GeHf6C6Sn (R3m)

This crystal was derived from GeSi6C6Sn (R3m; itself made from SiC by substitution) by replacing Si by Hf.

We optimised the atoms and lattice with plane-wave r2SCAN in VASP, keeping the symmetry. For comparison we relaxed it with PBEsol (VASP) and the machine-learned potential SevenNet-0.

Computing times, on virtual CPUs of a shared Intel Xeon server
Method | k-points | One run
r2SCAN (VASP) | 10×10×10 | 25 min on 16 CPUs
PBEsol (VASP) | 10×10×10 | 7.4 min on 12 CPUs
LAK (VASP) | 10×10×10 | 42 min on 8 CPUs
SevenNet-0 | n/a | under 1 s on 1 CPU
One run is the wall time to compute the 14-atom cell from scratch, at fixed geometry with those k-points, plus any analysis of its bands, orbitals and charges, which differs between methods.

A machine-learned potential finds that this structure, once disturbed, distorts and gains at least 39 meV per atom. The formation energy's elemental references include diamond-cubic C. The density of states is a broadened average over interpolated bands, and can be 20% or more from the value at the Fermi level itself.

Property | Method and value
Formation energy (eV/atom) | r2SCAN gives −0.248, PBEsol gives −0.072, SevenNet-0 gives −0.124
Volume per atom (Å³) | r2SCAN gives 17.02, PBEsol gives 16.74, SevenNet-0 gives 17.26
Density of states within 0.4 eV of E_F (states/eV per atom) | r2SCAN gives 0.19, PBEsol gives 0.23

It has no band gap in r2SCAN, and the states at the Fermi level are mainly Hf d.

At 0 K, SevenNet-0 finds it unstable, with imaginary vibration in a supercell of 56 atoms (down to 49i cm⁻¹).

{"space_group": "R3m (No. 160, hexagonal axes)", "abc_angstrom": [3.52, 3.52, 66.603], "angles": [90, 90, 120], "sites": [["C", "3a", 0, 0, 0.002], ["C", "3a", 0, 0, 0.7127], ["C", "3a", 0, 0, 0.4233], ["C", "3a", 0, 0, 0.1336], ["C", "3a", 0, 0, 0.5807], ["C", "3a", 0, 0, 0.292], ["Hf", "3a", 0, 0, 0.0349], ["Hf", "3a", 0, 0, 0.7455], ["Hf", "3a", 0, 0, 0.4559], ["Hf", "3a", 0, 0, 0.1644], ["Hf", "3a", 0, 0, 0.9034], ["Hf", "3a", 0, 0, 0.3249], ["Ge", "3a", 0, 0, 0.8628], ["Sn", "3a", 0, 0, 0.614]]}